Computed properties of Ge5S4Te (I-4m2)

This crystal was derived from Cd5S4Te (I-4m2) by replacing Cd by Ge.

Method
Structure relaxed by PBEsol in our DFT code. Relaxed separately: the hybrid HSE06 (our DFT code) and r2SCAN (our DFT code).

Computing times, on virtual CPUs of a shared Intel Xeon server
Method | k-points | One run
PBEsol (our DFT code) | 8×8×8 | 6.1 min on 1 CPU
SCAN+rVV10 (VASP) | 8×8×8 | not given
r2SCAN (our DFT code) | 8×8×8 | 2.1 min on 2 CPUs
HSE06 (our DFT code) | 8×8×8 | 3.1 min on 16 CPUs
HISS (our DFT code) | 8×8×8 | 4.6 min on 16 CPUs
One run is the wall time to compute the 10-atom cell from scratch, at fixed geometry with those k-points, plus any analysis of its bands, orbitals and charges, which differs between methods.

The cell's proportions changed by 90% as it relaxed. A machine-learned potential finds that this structure, once disturbed, distorts and gains at least 131 meV per atom. The formation energy's elemental references include the S8 molecule. HSE06 tends to make a metal's bands too wide and its moments too large, so a GGA is often nearer to measurement. The density of states is a broadened average over interpolated bands, and can be 20% or more from the value at the Fermi level itself.

Structure
The crystal is tetragonal (I-4m2). Its primitive cell in fractional coordinates:
a, b, c = 4.87, 4.87, 9.595 Å; α, β, γ = 104.7°, 75.3°, 90°
S 0.0466 0.4534 0.9068
S 0.4534 0.0466 0.0932
S 0.6417 0.8583 0.7166
S 0.8583 0.6417 0.2834
Ge 0 0 0
Ge 0.1658 0.8342 0.6684
Ge 0.8342 0.1658 0.3316
Ge 0.4113 0.5887 0.1774
Ge 0.5887 0.4113 0.8226
Te 0.25 0.25 0.5

Stability
The polar vibrations of monochalcogenides of Ge, Sn or Pb are sensitive to the pseudopotential, the basis and, with a narrow gap or none, the k-mesh. Under one functional, two programs can differ on them by tens of cm⁻¹, and even on whether the cell is stable, so a difference between methods needn't come from the functional. At 0 K, PBEsol finds it unstable, with imaginary vibration at the zone centre (down to 65i cm⁻¹).

Properties
Property | Method and value
Formation energy (eV/atom) | PBEsol gives −0.018, HSE06 gives 0.133, r2SCAN gives 0.098
Volume per atom (Å³) | PBEsol gives 21.24, HSE06 gives 23.11, r2SCAN gives 22.61
Density of states at E_F (states/eV per atom) | PBEsol gives 0.37, HSE06 gives 0.32, r2SCAN gives 0.37
Highest phonon at Γ (cm⁻¹) | PBEsol gives 208, r2SCAN gives 197

It has no band gap in PBEsol, and the states at the Fermi level are mainly Ge p and S p. It has none in HSE06 or HISS either. The machine-learned potential SevenNet-0 has no result, as it relaxes the crystal to another structure.